Relaxed structures: ZrTiTa2Ir4Si4

Biaxial strain was applied to ZrTiTa2Ir4Si4 in the (001) plane. Positive strain is tensile. Indices refer to the conventional cell of the ordered crystal (Pm). The atoms and the rest of the lattice relaxed, so that the only stress is the imposed one.

ZrTiTa2Ir4Si4 (Pm), relaxed in PBE (VASP):
{"group": "Pm", "cell": {"a": 6.422, "b": 3.869, "c": 7.336, "beta": 90.21}, "sites": [["Ir", "1a", 0.3502, 0, 0.1882], ["Ir", "1a", 0.8485, 0, 0.8103], ["Ir", "1b", 0.1502, 0.5, 0.6854], ["Ir", "1b", 0.6489, 0.5, 0.3156], ["Si", "1a", 0.2384, 0, 0.8696], ["Si", "1a", 0.7221, 0, 0.1256], ["Si", "1b", 0.2727, 0.5, 0.3756], ["Si", "1b", 0.7694, 0.5, 0.6292], ["Ta", "1a", 0.4787, 0, 0.5748], ["Ta", "1a", 0.9764, 0, 0.4275], ["Ti", "1b", 0.5233, 0.5, 0.9262], ["Zr", "1b", 0.0213, 0.5, 0.0719]]}

ZrTiTa2Ir4Si4 (Pm), -1% biaxial strain in the (001) plane, relaxed in PBE (VASP):
{"group": "Pm", "cell": {"a": 6.358, "b": 3.83, "c": 7.394, "beta": 90.2}, "sites": [["Ir", "1a", 0.3492, 0, 0.1871], ["Ir", "1a", 0.8473, 0, 0.8115], ["Ir", "1b", 0.1512, 0.5, 0.6853], ["Ir", "1b", 0.6498, 0.5, 0.3163], ["Si", "1a", 0.2388, 0, 0.8702], ["Si", "1a", 0.7222, 0, 0.1249], ["Si", "1b", 0.2718, 0.5, 0.3762], ["Si", "1b", 0.7692, 0.5, 0.6287], ["Ta", "1a", 0.4773, 0, 0.5749], ["Ta", "1a", 0.975, 0, 0.4273], ["Ti", "1b", 0.525, 0.5, 0.9251], ["Zr", "1b", 0.023, 0.5, 0.0725]]}

ZrTiTa2Ir4Si4 (Pm), -2% biaxial strain in the (001) plane, relaxed in PBE (VASP):
{"group": "Pm", "cell": {"a": 6.294, "b": 3.791, "c": 7.457, "beta": 90.19}, "sites": [["Ir", "1a", 0.3482, 0, 0.1858], ["Ir", "1a", 0.8462, 0, 0.8129], ["Ir", "1b", 0.1522, 0.5, 0.685], ["Ir", "1b", 0.6508, 0.5, 0.3172], ["Si", "1a", 0.2392, 0, 0.8708], ["Si", "1a", 0.7223, 0, 0.1242], ["Si", "1b", 0.2711, 0.5, 0.3768], ["Si", "1b", 0.769, 0.5, 0.6281], ["Ta", "1a", 0.4759, 0, 0.5752], ["Ta", "1a", 0.9737, 0, 0.427], ["Ti", "1b", 0.5267, 0.5, 0.9238], ["Zr", "1b", 0.0247, 0.5, 0.0732]]}

ZrTiTa2Ir4Si4 (Pm), -3% biaxial strain in the (001) plane, relaxed in PBE (VASP):
{"group": "Pm", "cell": {"a": 6.229, "b": 3.753, "c": 7.528, "beta": 90.18}, "sites": [["Ir", "1a", 0.3472, 0, 0.1842], ["Ir", "1a", 0.845, 0, 0.8146], ["Ir", "1b", 0.1532, 0.5, 0.6845], ["Ir", "1b", 0.6517, 0.5, 0.3184], ["Si", "1a", 0.2395, 0, 0.8712], ["Si", "1a", 0.7224, 0, 0.1237], ["Si", "1b", 0.2704, 0.5, 0.3772], ["Si", "1b", 0.7688, 0.5, 0.6277], ["Ta", "1a", 0.4744, 0, 0.5756], ["Ta", "1a", 0.9725, 0, 0.4266], ["Ti", "1b", 0.5284, 0.5, 0.9222], ["Zr", "1b", 0.0263, 0.5, 0.074]]}

ZrTiTa2Ir4Si4 (Pm), -3% biaxial strain in the (001) plane, other dimensions held, relaxed in PBE (VASP):
{"group": "Pm", "cell": {"a": 6.229, "b": 3.753, "c": 7.336, "beta": 90.2}, "sites": [["Ir", "1a", 0.3486, 0, 0.1863], ["Ir", "1a", 0.8467, 0, 0.8125], ["Ir", "1b", 0.1519, 0.5, 0.6861], ["Ir", "1b", 0.6504, 0.5, 0.3157], ["Si", "1a", 0.2407, 0, 0.8716], ["Si", "1a", 0.7234, 0, 0.1232], ["Si", "1b", 0.27, 0.5, 0.3771], ["Si", "1b", 0.7677, 0.5, 0.6279], ["Ta", "1a", 0.4761, 0, 0.5752], ["Ta", "1a", 0.9739, 0, 0.4268], ["Ti", "1b", 0.5263, 0.5, 0.9244], ["Zr", "1b", 0.0243, 0.5, 0.073]]}
